Relaxed structures: Cu2WS2Se2

Biaxial strain was applied to a sheet of Cu2WS2Se2 in its plane. Positive strain is tensile. Only the atoms relaxed in the strained cells.

A sheet of Cu2WS2Se2, relaxed in PBE (VASP):
7
Lattice="5.5411 -0.0006 0 -0.2014 5.5374 0 0 0 15.7253" pbc="T T F"
Se 1.332 1.382 6.502
Se 4.007 4.155 6.502
W 0 0 7.912
Cu 2.771 0 7.945
Cu -0.101 2.769 7.945
S 4.229 1.265 9.221
S 1.111 4.272 9.221

A sheet of Cu2WS2Se2, -1.6% biaxial strain in its plane, relaxed in PBE (VASP):
7
Lattice="5.4496 -0.001 0 -0.1985 5.446 0 0 0 15.7253" pbc="T T F"
Se 1.321 1.369 6.482
Se 3.93 4.076 6.482
W 0 0 7.913
Cu 2.725 0 7.944
Cu -0.099 2.723 7.944
S 4.148 1.255 9.241
S 1.103 4.191 9.241

A sheet of Cu2WS2Se2, -0.8% biaxial strain in its plane, relaxed in PBE (VASP):
7
Lattice="5.4939 -0.001 0 -0.2001 5.4903 0 0 0 15.7253" pbc="T T F"
Se 1.326 1.375 6.492
Se 3.967 4.114 6.492
W 0 0 7.913
Cu 2.747 0 7.944
Cu -0.1 2.745 7.944
S 4.187 1.259 9.231
S 1.107 4.23 9.231

A sheet of Cu2WS2Se2, +0.8% biaxial strain in its plane, relaxed in PBE (VASP):
7
Lattice="5.5826 -0.001 0 -0.2033 5.5789 0 0 0 15.7253" pbc="T T F"
Se 1.337 1.387 6.511
Se 4.042 4.191 6.511
W 0 0 7.911
Cu 2.791 -0.001 7.946
Cu -0.102 2.789 7.946
S 4.266 1.269 9.212
S 1.113 4.309 9.212

A sheet of Cu2WS2Se2, +1.6% biaxial strain in its plane, relaxed in PBE (VASP):
7
Lattice="5.6269 -0.001 0 -0.2049 5.6231 0 0 0 15.7253" pbc="T T F"
Se 1.342 1.392 6.52
Se 4.08 4.23 6.52
W 0 0 7.911
Cu 2.813 -0.001 7.946
Cu -0.102 2.812 7.946
S 4.305 1.274 9.202
S 1.117 4.349 9.202
